Relaxed structures: K2NaAlF6

Biaxial strain was applied to K2NaAlF6 in the (110) plane. Positive strain is tensile. The atoms and the rest of the lattice relaxed, so that the only stress is the imposed one.

K2NaAlF6 (Fm-3m), relaxed in PBE+D3 (GPAW):
{"group": "Fm-3m", "cell": {"a": 8.225}, "sites": [["Al", "4a", 0, 0, 0], ["F", "24e", 0, 0, 0.2238], ["K", "8c", 0.25, 0.25, 0.25], ["Na", "4b", 0, 0, 0.5]]}

K2NaAlF6 (Fm-3m), relaxed in revPBE+D3(BJ) (SIESTA):
{"group": "Fm-3m", "cell": {"a": 8.198}, "sites": [["Al", "4a", 0, 0, 0], ["F", "24e", 0, 0, 0.225], ["K", "8c", 0.25, 0.25, 0.25], ["Na", "4b", 0, 0, 0.5]]}

K2NaAlF6 (Fm-3m), +1% biaxial strain in the (110) plane, relaxed in PBEsol (VASP):
{"group": "Immm", "cell": {"a": 5.702, "b": 5.798, "c": 8.199}, "sites": [["Al", "2a", 0, 0, 0], ["F", "4i", 0, 0, 0.2229], ["F", "8n", 0.2254, 0.2226, 0], ["K", "4j", 0, 0.5, 0.2502], ["Na", "2c", 0, 0, 0.5]]}

K2NaAlF6 (Fm-3m), +1% biaxial strain in the (110) plane, relaxed in PBE+D3 (GPAW):
{"group": "Immm", "cell": {"a": 5.779, "b": 5.875, "c": 8.308}, "sites": [["Al", "2a", 0, 0, 0], ["F", "4i", 0, 0, 0.2223], ["F", "8n", 0.2248, 0.2223, 0], ["K", "4j", 0, 0.5, 0.2498], ["Na", "2c", 0, 0, 0.5]]}

K2NaAlF6 (Fm-3m), +1% biaxial strain in the (110) plane, relaxed in revPBE+D3(BJ) (SIESTA):
{"group": "Immm", "cell": {"a": 5.762, "b": 5.854, "c": 8.279}, "sites": [["Al", "2a", 0, 0, 0], ["F", "4i", 0, 0, 0.2238], ["F", "8n", 0.226, 0.2236, 0], ["K", "4j", 0, 0.5, 0.2499], ["Na", "2c", 0, 0, 0.5]]}

K2NaAlF6 (Fm-3m), +2% biaxial strain in the (110) plane, relaxed in PBEsol (VASP):
{"group": "Immm", "cell": {"a": 5.665, "b": 5.855, "c": 8.28}, "sites": [["Al", "2a", 0, 0, 0], ["F", "4i", 0, 0, 0.2214], ["F", "8n", 0.2265, 0.221, 0], ["K", "4j", 0, 0.5, 0.2507], ["Na", "2c", 0, 0, 0.5]]}

K2NaAlF6 (Fm-3m), +2% biaxial strain in the (110) plane, relaxed in PBE+D3 (GPAW):
{"group": "Immm", "cell": {"a": 5.742, "b": 5.933, "c": 8.39}, "sites": [["Al", "2a", 0, 0, 0], ["F", "4i", 0, 0, 0.2209], ["F", "8n", 0.2258, 0.2208, 0], ["K", "4j", 0, 0.5, 0.2497], ["Na", "2c", 0, 0, 0.5]]}

K2NaAlF6 (Fm-3m), +2% biaxial strain in the (110) plane, relaxed in revPBE+D3(BJ) (SIESTA):
{"group": "Immm", "cell": {"a": 5.726, "b": 5.912, "c": 8.361}, "sites": [["Al", "2a", 0, 0, 0], ["F", "4i", 0, 0, 0.2226], ["F", "8n", 0.2271, 0.2221, 0], ["K", "4j", 0, 0.5, 0.2503], ["Na", "2c", 0, 0, 0.5]]}

K2NaAlF6 (Fm-3m), +3% biaxial strain in the (110) plane, relaxed in PBEsol (VASP):
{"group": "Immm", "cell": {"a": 5.63, "b": 5.912, "c": 8.361}, "sites": [["Al", "2a", 0, 0, 0], ["F", "4i", 0, 0, 0.22], ["F", "8n", 0.2276, 0.2194, 0], ["K", "4j", 0, 0.5, 0.2516], ["Na", "2c", 0, 0, 0.5]]}

K2NaAlF6 (Fm-3m), +3% biaxial strain in the (110) plane, relaxed in PBE+D3 (GPAW):
{"group": "Immm", "cell": {"a": 5.707, "b": 5.991, "c": 8.473}, "sites": [["Al", "2a", 0, 0, 0], ["F", "4i", 0, 0, 0.2194], ["F", "8n", 0.2269, 0.2193, 0], ["K", "4j", 0, 0.5, 0.2499], ["Na", "2c", 0, 0, 0.5]]}

K2NaAlF6 (Fm-3m), +3% biaxial strain in the (110) plane, relaxed in revPBE+D3(BJ) (SIESTA):
{"group": "Immm", "cell": {"a": 5.695, "b": 5.97, "c": 8.443}, "sites": [["Al", "2a", 0, 0, 0], ["F", "4i", 0, 0, 0.2212], ["F", "8n", 0.228, 0.2205, 0], ["K", "4j", 0, 0.5, 0.2507], ["Na", "2c", 0, 0, 0.5]]}

K2NaAlF6 (Fm-3m), +3% biaxial strain in the (110) plane, other dimensions held, relaxed in PBEsol (VASP):
{"group": "Immm", "cell": {"a": 5.74, "b": 5.912, "c": 8.361}, "sites": [["Al", "2a", 0, 0, 0], ["F", "4i", 0, 0, 0.2199], ["F", "8n", 0.2247, 0.2195, 0], ["K", "4j", 0, 0.5, 0.2515], ["Na", "2c", 0, 0, 0.5]]}

K2NaAlF6 (Fm-3m), +3% biaxial strain in the (110) plane, other dimensions held, relaxed in PBE+D3 (GPAW):
{"group": "Immm", "cell": {"a": 5.816, "b": 5.991, "c": 8.473}, "sites": [["Al", "2a", 0, 0, 0], ["F", "4i", 0, 0, 0.2194], ["F", "8n", 0.224, 0.2193, 0], ["K", "4j", 0, 0.5, 0.2502], ["Na", "2c", 0, 0, 0.5]]}

K2NaAlF6 (Fm-3m), +3% biaxial strain in the (110) plane, other dimensions held, relaxed in revPBE+D3(BJ) (SIESTA):
{"group": "Immm", "cell": {"a": 5.796, "b": 5.97, "c": 8.443}, "sites": [["Al", "2a", 0, 0, 0], ["F", "4i", 0, 0, 0.2212], ["F", "8n", 0.2255, 0.2207, 0], ["K", "4j", 0, 0.5, 0.2506], ["Na", "2c", 0, 0, 0.5]]}
